Relaxed structures: Ge

In pure Ge, one Ge atom in 32 was replaced by Al or As. All runs used one cell of 32 atoms, in which the atoms and the lattice relaxed.

Al substituting for Ge in Ge (Ia-3), 1 in 32, relaxed in r2SCAN (VASP):
{"group": "R3", "cell": {"a": 9.857, "c": 24.037}, "sites": [["Al", "3a", 0, 0, 0.677], ["Ge", "3a", 0, 0, 0.0743], ["Ge", "3a", 0, 0, 0.1757], ["Ge", "3a", 0, 0, 0.3259], ["Ge", "3a", 0, 0, 0.4277], ["Ge", "3a", 0, 0, 0.5747], ["Ge", "3a", 0, 0, 0.8228], ["Ge", "3a", 0, 0, 0.9244], ["Ge", "9b", 0.0267, 0.7626, 0.6908], ["Ge", "9b", 0.0275, 0.763, 0.4413], ["Ge", "9b", 0.0315, 0.7657, 0.1923], ["Ge", "9b", 0.0351, 0.7689, 0.9424], ["Ge", "9b", 0.0965, 0.4009, 0.9753], ["Ge", "9b", 0.1007, 0.3987, 0.4744], ["Ge", "9b", 0.1011, 0.4025, 0.2248], ["Ge", "9b", 0.1021, 0.3987, 0.7246]]}

Al substituting for Ge in Ge (Ia-3), 1 in 32, relaxed in PBEsol (GPAW):
{"group": "R3", "cell": {"a": 9.841, "c": 23.975}, "sites": [["Al", "3a", 0, 0, 0.6791], ["Ge", "3a", 0, 0, 0.0728], ["Ge", "3a", 0, 0, 0.1755], ["Ge", "3a", 0, 0, 0.3266], ["Ge", "3a", 0, 0, 0.4298], ["Ge", "3a", 0, 0, 0.5747], ["Ge", "3a", 0, 0, 0.8217], ["Ge", "3a", 0, 0, 0.9246], ["Ge", "9b", 0.024, 0.7605, 0.6903], ["Ge", "9b", 0.0253, 0.7617, 0.4412], ["Ge", "9b", 0.0293, 0.7652, 0.1919], ["Ge", "9b", 0.0354, 0.7694, 0.942], ["Ge", "9b", 0.0955, 0.4032, 0.9756], ["Ge", "9b", 0.1003, 0.3993, 0.4745], ["Ge", "9b", 0.1006, 0.4029, 0.225], ["Ge", "9b", 0.1014, 0.3988, 0.7245]]}

As substituting for Ge in Ge (Ia-3), 1 in 32, relaxed in r2SCAN (VASP):
{"group": "R3", "cell": {"a": 9.871, "c": 24.155}, "sites": [["As", "3a", 0, 0, 0.6779], ["Ge", "3a", 0, 0, 0.0737], ["Ge", "3a", 0, 0, 0.1743], ["Ge", "3a", 0, 0, 0.3255], ["Ge", "3a", 0, 0, 0.4261], ["Ge", "3a", 0, 0, 0.5763], ["Ge", "3a", 0, 0, 0.8243], ["Ge", "3a", 0, 0, 0.9245], ["Ge", "9b", 0.032, 0.7665, 0.4417], ["Ge", "9b", 0.033, 0.7677, 0.1912], ["Ge", "9b", 0.0337, 0.7612, 0.6909], ["Ge", "9b", 0.0346, 0.7684, 0.9401], ["Ge", "9b", 0.0984, 0.3999, 0.7252], ["Ge", "9b", 0.0994, 0.3996, 0.2258], ["Ge", "9b", 0.1002, 0.4002, 0.4754], ["Ge", "9b", 0.1003, 0.4014, 0.9755]]}

As substituting for Ge in Ge (Ia-3), 1 in 32, relaxed in PBEsol (GPAW):
{"group": "R3", "cell": {"a": 9.84, "c": 24.131}, "sites": [["As", "3a", 0, 0, 0.68], ["Ge", "3a", 0, 0, 0.0724], ["Ge", "3a", 0, 0, 0.1741], ["Ge", "3a", 0, 0, 0.3258], ["Ge", "3a", 0, 0, 0.4276], ["Ge", "3a", 0, 0, 0.5771], ["Ge", "3a", 0, 0, 0.8233], ["Ge", "3a", 0, 0, 0.9247], ["Ge", "9b", 0.0294, 0.7647, 0.4415], ["Ge", "9b", 0.0304, 0.7597, 0.6904], ["Ge", "9b", 0.031, 0.767, 0.1909], ["Ge", "9b", 0.0331, 0.7678, 0.9398], ["Ge", "9b", 0.0976, 0.4004, 0.7252], ["Ge", "9b", 0.0987, 0.4011, 0.226], ["Ge", "9b", 0.099, 0.4028, 0.9757], ["Ge", "9b", 0.099, 0.4008, 0.4756]]}
